Relaxed structures: ZnAl5S8

In ZnAl5S8, one S atom in 32 (next to 3 Al and 1 Zn) was replaced by P, Cl or Se. All runs used one cell of 56 atoms, in which the atoms and the lattice relaxed.

ZnAl5S8 (F-43m), relaxed in r2SCAN:
{"group": "F-43m", "cell": {"a": 10.02}, "sites": [["Al", "4d", 0.25, 0.25, 0.75], ["Al", "16e", 0.1276, 0.1276, 0.3724], ["S", "16e", 0.1174, 0.1174, 0.6175], ["S", "16e", 0.1335, 0.1335, 0.1335], ["Zn", "4a", 0, 0, 0]]}

ZnAl5S8 (F-43m), relaxed in PBEsol:
{"group": "F-43m", "cell": {"a": 9.986}, "sites": [["Al", "4d", 0.25, 0.25, 0.75], ["Al", "16e", 0.1275, 0.1275, 0.3725], ["S", "16e", 0.117, 0.117, 0.617], ["S", "16e", 0.1332, 0.1332, 0.1332], ["Zn", "4a", 0, 0, 0]]}

ZnAl5S8 (F-43m), relaxed in r2SCAN+SOC:
{"group": "F-43m", "cell": {"a": 10.02}, "sites": [["Al", "4d", 0.25, 0.25, 0.75], ["Al", "16e", 0.1276, 0.1276, 0.3724], ["S", "16e", 0.1174, 0.1174, 0.6174], ["S", "16e", 0.1335, 0.1335, 0.1335], ["Zn", "4a", 0, 0, 0]]}

ZnAl5S8 (F-43m), relaxed in HSE06:
{"group": "F-43m", "cell": {"a": 10.014}, "sites": [["Al", "4d", 0.25, 0.25, 0.75], ["Al", "16e", 0.1276, 0.1276, 0.3724], ["S", "16e", 0.1172, 0.1172, 0.6172], ["S", "16e", 0.134, 0.134, 0.134], ["Zn", "4a", 0, 0, 0]]}

ZnAl5S8 (F-43m), relaxed in HSE03:
{"group": "F-43m", "cell": {"a": 10.021}, "sites": [["Al", "4d", 0.25, 0.25, 0.75], ["Al", "16e", 0.1275, 0.1275, 0.3725], ["S", "16e", 0.1172, 0.1172, 0.6172], ["S", "16e", 0.134, 0.134, 0.134], ["Zn", "4a", 0, 0, 0]]}

P substituting for S (next to 3 Al and 1 Zn) in ZnAl5S8 (F-43m), 1 in 32, relaxed in r2SCAN:
{"group": "R3m", "cell": {"a": 14.172, "c": 17.393}, "sites": [["Al", "3a", 0, 0, 0.3722], ["Al", "3a", 0, 0, 0.75], ["Al", "9b", 0.0004, 0.5002, 0.7492], ["Al", "9b", 0.0852, 0.1703, 0.5426], ["Al", "9b", 0.1594, 0.0797, 0.2075], ["Al", "9b", 0.1673, 0.3345, 0.7055], ["Al", "18c", 0.0852, 0.4146, 0.5425], ["P", "3a", 0, 0, 0.1333], ["S", "3a", 0, 0, 0.6173], ["S", "9b", 0.0002, 0.5001, 0.1339], ["S", "9b", 0.0781, 0.1563, 0.291], ["S", "9b", 0.0884, 0.1769, 0.794], ["S", "9b", 0.1566, 0.0783, 0.4614], ["S", "9b", 0.167, 0.3339, 0.9499], ["S", "9b", 0.1783, 0.0892, 0.9545], ["S", "18c", 0.0114, 0.2554, 0.6223], ["S", "18c", 0.0861, 0.4093, 0.794], ["Zn", "3a", 0, 0, 0.0039], ["Zn", "9b", 0.0001, 0.5, 0.0008]]}

P substituting for S (next to 3 Al and 1 Zn) in ZnAl5S8 (F-43m), 1 in 32, relaxed in PBEsol:
{"group": "R3m", "cell": {"a": 14.124, "c": 17.33}, "sites": [["Al", "3a", 0, 0, 0.3724], ["Al", "3a", 0, 0, 0.75], ["Al", "9b", 0.0005, 0.5002, 0.7492], ["Al", "9b", 0.0851, 0.1702, 0.5425], ["Al", "9b", 0.1597, 0.0798, 0.2076], ["Al", "9b", 0.1673, 0.3345, 0.7057], ["Al", "18c", 0.0852, 0.4147, 0.5425], ["P", "3a", 0, 0, 0.1329], ["S", "3a", 0, 0, 0.6169], ["S", "9b", 0.0001, 0.5001, 0.1336], ["S", "9b", 0.0783, 0.1566, 0.291], ["S", "9b", 0.0887, 0.1774, 0.7941], ["S", "9b", 0.1561, 0.0781, 0.4615], ["S", "9b", 0.1671, 0.3341, 0.9495], ["S", "9b", 0.1779, 0.0889, 0.9546], ["S", "18c", 0.0111, 0.2553, 0.6224], ["S", "18c", 0.0865, 0.4091, 0.7942], ["Zn", "3a", 0, 0, 0.0032], ["Zn", "9b", 0, 0.5, 0.0007]]}

P substituting for S (next to 3 Al and 1 Zn) in ZnAl5S8 (F-43m), 1 in 32, relaxed in r2SCAN+SOC:
{"group": "R3m", "cell": {"a": 14.172, "c": 17.393}, "sites": [["Al", "3a", 0, 0, 0.3722], ["Al", "3a", 0, 0, 0.75], ["Al", "9b", 0.0004, 0.5002, 0.7492], ["Al", "9b", 0.0852, 0.1703, 0.5426], ["Al", "9b", 0.1594, 0.0797, 0.2075], ["Al", "9b", 0.1673, 0.3345, 0.7055], ["Al", "18c", 0.0852, 0.4146, 0.5425], ["P", "3a", 0, 0, 0.1333], ["S", "3a", 0, 0, 0.6173], ["S", "9b", 0.0002, 0.5001, 0.1339], ["S", "9b", 0.0781, 0.1563, 0.291], ["S", "9b", 0.0884, 0.1769, 0.794], ["S", "9b", 0.1566, 0.0783, 0.4614], ["S", "9b", 0.167, 0.334, 0.9499], ["S", "9b", 0.1783, 0.0892, 0.9545], ["S", "18c", 0.0114, 0.2554, 0.6223], ["S", "18c", 0.0861, 0.4093, 0.794], ["Zn", "3a", 0, 0, 0.0039], ["Zn", "9b", 0.0001, 0.5001, 0.0008]]}

P substituting for S (next to 3 Al and 1 Zn) in ZnAl5S8 (F-43m), 1 in 32, relaxed in HSE06:
{"group": "R3m", "cell": {"a": 14.162, "c": 17.39}, "sites": [["Al", "3a", 0, 0, 0.3723], ["Al", "3a", 0, 0, 0.7499], ["Al", "9b", 0.0004, 0.5002, 0.7491], ["Al", "9b", 0.0851, 0.1703, 0.5426], ["Al", "9b", 0.1594, 0.0797, 0.2076], ["Al", "9b", 0.1673, 0.3345, 0.7055], ["Al", "18c", 0.0851, 0.4146, 0.5425], ["P", "3a", 0, 0, 0.1337], ["S", "3a", 0, 0, 0.617], ["S", "9b", 0.0002, 0.5001, 0.1344], ["S", "9b", 0.0778, 0.1556, 0.2909], ["S", "9b", 0.0886, 0.1771, 0.7941], ["S", "9b", 0.1563, 0.0782, 0.4615], ["S", "9b", 0.167, 0.334, 0.9496], ["S", "9b", 0.179, 0.0895, 0.9543], ["S", "18c", 0.0121, 0.2557, 0.6221], ["S", "18c", 0.0863, 0.4091, 0.7941], ["Zn", "3a", 0, 0, 0.0036], ["Zn", "9b", 0.0001, 0.5, 0.0008]]}

P substituting for S (next to 3 Al and 1 Zn) in ZnAl5S8 (F-43m), 1 in 32, relaxed in HSE03:
{"group": "R3m", "cell": {"a": 14.173, "c": 17.4}, "sites": [["Al", "3a", 0, 0, 0.3723], ["Al", "3a", 0, 0, 0.7499], ["Al", "9b", 0.0004, 0.5002, 0.7491], ["Al", "9b", 0.0851, 0.1703, 0.5426], ["Al", "9b", 0.1595, 0.0797, 0.2076], ["Al", "9b", 0.1673, 0.3345, 0.7055], ["Al", "18c", 0.0851, 0.4146, 0.5425], ["P", "3a", 0, 0, 0.1337], ["S", "3a", 0, 0, 0.617], ["S", "9b", 0.0002, 0.5001, 0.1344], ["S", "9b", 0.0778, 0.1556, 0.2909], ["S", "9b", 0.0886, 0.1772, 0.7941], ["S", "9b", 0.1563, 0.0781, 0.4615], ["S", "9b", 0.167, 0.334, 0.9496], ["S", "9b", 0.1791, 0.0895, 0.9543], ["S", "18c", 0.0121, 0.2557, 0.6221], ["S", "18c", 0.0863, 0.4091, 0.7941], ["Zn", "3a", 0, 0, 0.0036], ["Zn", "9b", 0.0001, 0.5, 0.0008]]}

Cl substituting for S (next to 3 Al and 1 Zn) in ZnAl5S8 (F-43m), 1 in 32, relaxed in r2SCAN:
{"group": "R3m", "cell": {"a": 14.228, "c": 17.344}, "sites": [["Al", "3a", 0, 0, 0.3758], ["Al", "3a", 0, 0, 0.7695], ["Al", "9b", 0.0835, 0.167, 0.5477], ["Al", "9b", 0.1676, 0.3352, 0.0836], ["Al", "9b", 0.1677, 0.0838, 0.214], ["Al", "9b", 0.1685, 0.337, 0.7063], ["Al", "18c", 0.0844, 0.4129, 0.5418], ["Cl", "3a", 0, 0, 0.1315], ["S", "3a", 0, 0, 0.6256], ["S", "9b", 0.0009, 0.5005, 0.6187], ["S", "9b", 0.0036, 0.5018, 0.134], ["S", "9b", 0.0767, 0.1535, 0.2902], ["S", "9b", 0.0945, 0.189, 0.7918], ["S", "9b", 0.1554, 0.0777, 0.4636], ["S", "9b", 0.1809, 0.0904, 0.9547], ["S", "18c", 0.0108, 0.2563, 0.6234], ["S", "18c", 0.0899, 0.4156, 0.7956], ["Zn", "3a", 0, 0, 0.9134], ["Zn", "9b", 0.0003, 0.5001, 0.0017]]}

Cl substituting for S (next to 3 Al and 1 Zn) in ZnAl5S8 (F-43m), 1 in 32, relaxed in PBEsol:
{"group": "R3m", "cell": {"a": 14.172, "c": 17.292}, "sites": [["Al", "3a", 0, 0, 0.376], ["Al", "3a", 0, 0, 0.7674], ["Al", "9b", 0.0835, 0.167, 0.5476], ["Al", "9b", 0.1675, 0.0838, 0.2136], ["Al", "9b", 0.1677, 0.3353, 0.0836], ["Al", "9b", 0.1684, 0.3367, 0.7066], ["Al", "18c", 0.0845, 0.4131, 0.5419], ["Cl", "3a", 0, 0, 0.1312], ["S", "3a", 0, 0, 0.6252], ["S", "9b", 0.0013, 0.5007, 0.6181], ["S", "9b", 0.0039, 0.5019, 0.1338], ["S", "9b", 0.0769, 0.1537, 0.2903], ["S", "9b", 0.0939, 0.1877, 0.7922], ["S", "9b", 0.1549, 0.0774, 0.4639], ["S", "9b", 0.1801, 0.0901, 0.955], ["S", "18c", 0.0104, 0.2562, 0.6236], ["S", "18c", 0.09, 0.4151, 0.7958], ["Zn", "3a", 0, 0, 0.9135], ["Zn", "9b", 0.0005, 0.5003, 0.0015]]}

Cl substituting for S (next to 3 Al and 1 Zn) in ZnAl5S8 (F-43m), 1 in 32, relaxed in r2SCAN+SOC:
{"group": "R3m", "cell": {"a": 14.229, "c": 17.347}, "sites": [["Al", "3a", 0, 0, 0.3758], ["Al", "3a", 0, 0, 0.77], ["Al", "9b", 0.0835, 0.1669, 0.5477], ["Al", "9b", 0.1676, 0.3351, 0.0836], ["Al", "9b", 0.1676, 0.0838, 0.214], ["Al", "9b", 0.1685, 0.337, 0.7063], ["Al", "18c", 0.0843, 0.4129, 0.5418], ["Cl", "3a", 0, 0, 0.1316], ["S", "3a", 0, 0, 0.6255], ["S", "9b", 0.0009, 0.5004, 0.6187], ["S", "9b", 0.0036, 0.5018, 0.134], ["S", "9b", 0.0767, 0.1534, 0.2902], ["S", "9b", 0.0945, 0.189, 0.7918], ["S", "9b", 0.1554, 0.0777, 0.4636], ["S", "9b", 0.181, 0.0905, 0.9547], ["S", "18c", 0.0108, 0.2563, 0.6234], ["S", "18c", 0.0899, 0.4157, 0.7956], ["Zn", "3a", 0, 0, 0.9138], ["Zn", "9b", 0.0003, 0.5001, 0.0016]]}

Cl substituting for S (next to 3 Al and 1 Zn) in ZnAl5S8 (F-43m), 1 in 32, relaxed in HSE06:
{"group": "R3m", "cell": {"a": 14.223, "c": 17.346}, "sites": [["Al", "3a", 0, 0, 0.376], ["Al", "3a", 0, 0, 0.7703], ["Al", "9b", 0.0833, 0.1667, 0.5479], ["Al", "9b", 0.1676, 0.0838, 0.2139], ["Al", "9b", 0.1677, 0.3355, 0.0833], ["Al", "9b", 0.1687, 0.3374, 0.7064], ["Al", "18c", 0.0841, 0.4129, 0.5416], ["Cl", "3a", 0, 0, 0.132], ["S", "3a", 0, 0, 0.6256], ["S", "9b", 0.0009, 0.5005, 0.6182], ["S", "9b", 0.0038, 0.5019, 0.1347], ["S", "9b", 0.0763, 0.1527, 0.2901], ["S", "9b", 0.0952, 0.1904, 0.7919], ["S", "9b", 0.155, 0.0775, 0.4638], ["S", "9b", 0.1818, 0.0909, 0.9543], ["S", "18c", 0.0115, 0.2568, 0.6233], ["S", "18c", 0.0901, 0.4158, 0.7956], ["Zn", "3a", 0, 0, 0.9141], ["Zn", "9b", 0.0003, 0.5001, 0.0018]]}

Cl substituting for S (next to 3 Al and 1 Zn) in ZnAl5S8 (F-43m), 1 in 32, relaxed in HSE03:
{"group": "R3m", "cell": {"a": 14.232, "c": 17.361}, "sites": [["Al", "3a", 0, 0, 0.376], ["Al", "3a", 0, 0, 0.77], ["Al", "9b", 0.0833, 0.1667, 0.5478], ["Al", "9b", 0.1677, 0.3354, 0.0833], ["Al", "9b", 0.1677, 0.0839, 0.2139], ["Al", "9b", 0.1687, 0.3373, 0.7064], ["Al", "18c", 0.0841, 0.4129, 0.5416], ["Cl", "3a", 0, 0, 0.1321], ["S", "3a", 0, 0, 0.6254], ["S", "9b", 0.0009, 0.5005, 0.6182], ["S", "9b", 0.0038, 0.5019, 0.1347], ["S", "9b", 0.0763, 0.1526, 0.29], ["S", "9b", 0.0951, 0.1902, 0.7921], ["S", "9b", 0.1549, 0.0775, 0.4638], ["S", "9b", 0.1818, 0.0909, 0.9543], ["S", "18c", 0.0115, 0.2567, 0.6233], ["S", "18c", 0.0901, 0.4157, 0.7957], ["Zn", "3a", 0, 0, 0.9141], ["Zn", "9b", 0.0003, 0.5001, 0.0017]]}

Se substituting for S (next to 3 Al and 1 Zn) in ZnAl5S8 (F-43m), 1 in 32, relaxed in r2SCAN:
{"group": "R3m", "cell": {"a": 14.201, "c": 17.374}, "sites": [["Al", "3a", 0, 0, 0.3729], ["Al", "3a", 0, 0, 0.7503], ["Al", "9b", 0, 0.5, 0.751], ["Al", "9b", 0.0008, 0.5004, 0.3728], ["Al", "9b", 0.085, 0.1699, 0.5427], ["Al", "9b", 0.1664, 0.0832, 0.2112], ["Al", "18c", 0.085, 0.414, 0.542], ["S", "3a", 0, 0, 0.6177], ["S", "9b", 0.0007, 0.5004, 0.1332], ["S", "9b", 0.0015, 0.5007, 0.6181], ["S", "9b", 0.0777, 0.1554, 0.2895], ["S", "9b", 0.0882, 0.1765, 0.7944], ["S", "9b", 0.1564, 0.0782, 0.4613], ["S", "9b", 0.1799, 0.0899, 0.9546], ["S", "18c", 0.0114, 0.2554, 0.6223], ["S", "18c", 0.0875, 0.4104, 0.7946], ["Se", "3a", 0, 0, 0.1294], ["Zn", "3a", 0, 0, 0.9906], ["Zn", "9b", 0, 0.5, 0.9998]]}

Se substituting for S (next to 3 Al and 1 Zn) in ZnAl5S8 (F-43m), 1 in 32, relaxed in PBEsol:
{"group": "R3m", "cell": {"a": 14.15, "c": 17.324}, "sites": [["Al", "3a", 0, 0, 0.3729], ["Al", "3a", 0, 0, 0.7502], ["Al", "9b", 0, 0.5, 0.7508], ["Al", "9b", 0.0008, 0.5004, 0.3731], ["Al", "9b", 0.0848, 0.1697, 0.5427], ["Al", "9b", 0.1666, 0.0833, 0.2111], ["Al", "18c", 0.0848, 0.4141, 0.542], ["S", "3a", 0, 0, 0.6171], ["S", "9b", 0.0008, 0.5004, 0.1331], ["S", "9b", 0.0017, 0.5008, 0.6176], ["S", "9b", 0.0779, 0.1558, 0.2895], ["S", "9b", 0.0886, 0.1772, 0.7947], ["S", "9b", 0.1558, 0.0779, 0.4613], ["S", "9b", 0.1797, 0.0898, 0.9547], ["S", "18c", 0.011, 0.2553, 0.6224], ["S", "18c", 0.0879, 0.4102, 0.7947], ["Se", "3a", 0, 0, 0.129], ["Zn", "3a", 0, 0, 0.9902], ["Zn", "9b", 0, 0.5, 0]]}

Se substituting for S (next to 3 Al and 1 Zn) in ZnAl5S8 (F-43m), 1 in 32, relaxed in r2SCAN+SOC:
{"group": "R3m", "cell": {"a": 14.201, "c": 17.373}, "sites": [["Al", "3a", 0, 0, 0.3728], ["Al", "3a", 0, 0, 0.7503], ["Al", "9b", 0.0001, 0.5, 0.751], ["Al", "9b", 0.0008, 0.5004, 0.3728], ["Al", "9b", 0.085, 0.1699, 0.5427], ["Al", "9b", 0.1664, 0.0832, 0.2113], ["Al", "18c", 0.085, 0.414, 0.542], ["S", "3a", 0, 0, 0.6176], ["S", "9b", 0.0007, 0.5004, 0.1332], ["S", "9b", 0.0014, 0.5007, 0.6182], ["S", "9b", 0.0777, 0.1554, 0.2895], ["S", "9b", 0.0883, 0.1766, 0.7945], ["S", "9b", 0.1565, 0.0782, 0.4612], ["S", "9b", 0.1799, 0.0899, 0.9546], ["S", "18c", 0.0114, 0.2554, 0.6222], ["S", "18c", 0.0875, 0.4104, 0.7946], ["Se", "3a", 0, 0, 0.1294], ["Zn", "3a", 0, 0, 0.9906], ["Zn", "9b", 0.1667, 0.3334, 0.3331]]}

Se substituting for S (next to 3 Al and 1 Zn) in ZnAl5S8 (F-43m), 1 in 32, relaxed in HSE06:
{"group": "R3m", "cell": {"a": 14.194, "c": 17.363}, "sites": [["Al", "3a", 0, 0, 0.3729], ["Al", "3a", 0, 0, 0.7504], ["Al", "9b", 0.0001, 0.5, 0.751], ["Al", "9b", 0.0008, 0.5004, 0.3729], ["Al", "9b", 0.0849, 0.1698, 0.5427], ["Al", "9b", 0.1665, 0.0832, 0.2112], ["Al", "18c", 0.0849, 0.414, 0.542], ["S", "3a", 0, 0, 0.6175], ["S", "9b", 0.0008, 0.5004, 0.1337], ["S", "9b", 0.0015, 0.5007, 0.6179], ["S", "9b", 0.0774, 0.1548, 0.2894], ["S", "9b", 0.0884, 0.1768, 0.7945], ["S", "9b", 0.1561, 0.0781, 0.4613], ["S", "9b", 0.1806, 0.0903, 0.9545], ["S", "18c", 0.012, 0.2557, 0.6221], ["S", "18c", 0.0876, 0.4102, 0.7947], ["Se", "3a", 0, 0, 0.1298], ["Zn", "3a", 0, 0, 0.9905], ["Zn", "9b", 0.1667, 0.3334, 0.3331]]}

Se substituting for S (next to 3 Al and 1 Zn) in ZnAl5S8 (F-43m), 1 in 32, relaxed in HSE03:
{"group": "R3m", "cell": {"a": 14.204, "c": 17.376}, "sites": [["Al", "3a", 0, 0, 0.3729], ["Al", "3a", 0, 0, 0.7503], ["Al", "9b", 0.0001, 0.5, 0.751], ["Al", "9b", 0.0008, 0.5004, 0.3729], ["Al", "9b", 0.0849, 0.1698, 0.5427], ["Al", "9b", 0.1666, 0.0833, 0.2112], ["Al", "18c", 0.0849, 0.4141, 0.542], ["S", "3a", 0, 0, 0.6174], ["S", "9b", 0.0008, 0.5004, 0.1337], ["S", "9b", 0.0015, 0.5007, 0.6179], ["S", "9b", 0.0774, 0.1547, 0.2893], ["S", "9b", 0.0885, 0.1769, 0.7946], ["S", "9b", 0.156, 0.078, 0.4613], ["S", "9b", 0.1806, 0.0903, 0.9544], ["S", "18c", 0.0121, 0.2558, 0.6221], ["S", "18c", 0.0877, 0.4102, 0.7947], ["Se", "3a", 0, 0, 0.1299], ["Zn", "3a", 0, 0, 0.9906], ["Zn", "9b", 0.1667, 0.3333, 0.3331]]}
